Relaxed structures: HgZnS2

Films of HgZnS2 were cut with (010) or (100) faces. Each has the bulk's composition, and bare surfaces. Indices refer to the conventional cell of the ordered crystal (Pna21). The in-plane lattice was held at the bulk's, and all atoms relaxed.

HgZnS2 (Pna21), relaxed in PBEsol:
{"group": "Pna2_1", "cell": {"a": 6.831, "b": 7.936, "c": 6.496}, "sites": [["Hg", "4a", 0.0881, 0.1245, 0.9995], ["S", "4a", 0.0671, 0.6105, 0.645], ["S", "4a", 0.0971, 0.139, 0.6093], ["Zn", "4a", 0.0784, 0.6259, 0.0024]]}

The (010) surface of HgZnS2 (Pna21), 11.9 Å film, relaxed in HSE06:
24
Lattice="6.5585 0 0 0 6.9128 0 0 0 23.1425" pbc="T T F"
S 5.853 0.553 6.342
S 2.283 3.091 6.555
Hg 3.541 1.039 6.918
Zn 0.161 2.518 7.058
S 5.562 3.903 8.482
Zn 3.174 4.026 8.501
Hg 6.545 6.271 8.464
S 2.534 6.286 8.651
S 2.492 2.795 10.426
S 5.58 0.438 10.636
Zn 3.216 0.535 10.59
Hg 6.484 2.825 10.659
Hg 3.204 4.088 12.484
S 2.301 6.474 12.506
Zn 6.496 6.377 12.553
S 5.771 4.118 12.716
S 5.814 0.626 14.491
Zn 6.453 2.886 14.642
Hg 3.266 0.642 14.679
S 2.283 3.01 14.661
Zn 3.441 4.395 16.085
Hg 0.262 5.873 16.225
S 5.563 3.822 16.587
S 2.574 6.36 16.8

The (010) surface of HgZnS2 (Pna21), 11.9 Å film, relaxed in PBEsol:
24
Lattice="6.4958 0 0 0 6.8309 0 0 0 23.1425" pbc="T T F"
S 5.807 0.538 6.374
S 2.247 3.071 6.605
Hg 3.515 1.039 6.987
Zn 0.159 2.47 7.134
S 5.495 3.863 8.507
Zn 3.14 3.965 8.537
Hg 6.486 6.216 8.51
S 2.518 6.201 8.689
S 2.476 2.755 10.435
Zn 3.186 0.528 10.595
S 5.516 0.427 10.658
Hg 6.428 2.798 10.653
Hg 3.18 4.033 12.489
Zn 6.434 6.303 12.548
S 2.268 6.404 12.484
S 5.724 4.076 12.707
S 5.766 0.63 14.453
Hg 3.238 0.614 14.633
Zn 6.388 2.866 14.605
S 2.247 2.968 14.636
Zn 3.407 4.361 16.008
Hg 0.268 5.791 16.155
S 5.494 3.76 16.538
S 2.559 6.293 16.768

The (010) surface of HgZnS2 (Pna21), 11.9 Å film, relaxed in r2SCAN:
24
Lattice="6.5477 0 0 0 6.8768 0 0 0 23.1425" pbc="T T F"
S 5.865 0.527 6.341
S 2.25 3.094 6.578
Hg 3.567 1.076 6.902
Zn 0.157 2.475 7.093
S 5.531 3.864 8.473
Zn 3.161 4.003 8.514
Hg 0.002 6.232 8.498
S 2.548 6.249 8.658
S 2.492 2.769 10.415
Zn 3.207 0.525 10.58
S 5.551 0.42 10.657
Hg 6.47 2.811 10.665
Hg 3.196 4.065 12.477
S 2.278 6.457 12.486
Zn 6.481 6.352 12.562
S 5.766 4.108 12.728
S 5.822 0.627 14.484
Hg 3.276 0.645 14.645
Zn 6.435 2.873 14.628
S 2.257 3.013 14.67
Zn 3.431 4.402 16.049
Hg 0.293 5.801 16.24
S 5.523 3.783 16.564
S 2.592 6.35 16.802

The (100) surface of HgZnS2 (Pna21), 10.2 Å film, relaxed in HSE06:
24
Lattice="8.02 0 0 0 6.5585 0 0 0 21.1574" pbc="T T F"
S 2.869 5.884 6.291
S 7.182 5.607 6.454
Hg 2.981 3.594 7.049
Zn 7.043 3.508 7.192
Hg 5.044 6.442 7.377
Zn 1.012 6.46 7.585
S 0.913 2.295 7.657
S 5.098 2.475 7.848
S 1.112 5.761 9.87
S 4.886 5.56 9.966
Zn 4.991 3.21 10.131
Hg 1.048 3.191 10.152
Zn 3.029 6.489 11.026
Hg 6.972 6.47 11.006
S 3.134 2.28 11.192
S 6.908 2.481 11.287
S 2.922 5.754 13.31
S 7.107 5.574 13.501
Zn 7.008 3.18 13.573
Hg 2.976 3.163 13.781
Zn 0.977 0.229 13.965
Hg 5.039 0.315 14.109
S 0.838 2.328 14.703
S 5.151 2.605 14.866

The (100) surface of HgZnS2 (Pna21), 10.2 Å film, relaxed in PBEsol:
24
Lattice="7.936 0 0 0 6.4958 0 0 0 21.1574" pbc="T T F"
S 2.831 5.846 6.329
S 7.111 5.553 6.489
Hg 2.965 3.574 7.117
Zn 6.976 3.486 7.259
Hg 4.989 6.361 7.464
Zn 0.998 6.385 7.624
S 0.902 2.253 7.665
S 5.059 2.442 7.897
S 1.103 5.718 9.874
S 4.834 5.503 9.988
Hg 1.029 3.169 10.115
Zn 4.944 3.18 10.135
Zn 2.992 6.428 11.022
Hg 6.907 6.417 11.043
S 3.102 2.255 11.169
S 6.833 2.47 11.283
S 2.876 5.69 13.26
Zn 6.938 3.137 13.534
S 7.034 5.501 13.492
Hg 2.947 3.113 13.694
Zn 0.96 0.238 13.898
Hg 4.971 0.326 14.04
S 0.825 2.305 14.668
S 5.105 2.598 14.829

The (100) surface of HgZnS2 (Pna21), 10.2 Å film, relaxed in r2SCAN:
24
Lattice="8.0017 0 0 0 6.5477 0 0 0 21.1574" pbc="T T F"
S 2.845 5.891 6.297
S 7.183 5.583 6.48
Hg 2.98 3.604 7.088
Zn 7.034 3.504 7.24
Hg 5.033 6.419 7.381
Zn 1.011 6.453 7.603
S 0.903 2.276 7.66
S 5.103 2.47 7.875
S 1.123 5.764 9.865
S 4.858 5.537 9.976
Zn 4.981 3.206 10.134
Hg 1.05 3.191 10.164
Zn 3.021 6.48 11.024
Hg 6.952 6.465 10.994
S 3.144 2.263 11.181
S 6.879 2.49 11.292
S 2.899 5.744 13.283
S 7.099 5.55 13.497
Zn 6.991 3.179 13.555
Hg 2.969 3.145 13.776
Zn 0.967 0.23 13.918
Hg 5.021 0.33 14.069
S 0.819 2.309 14.677
S 5.157 2.617 14.861
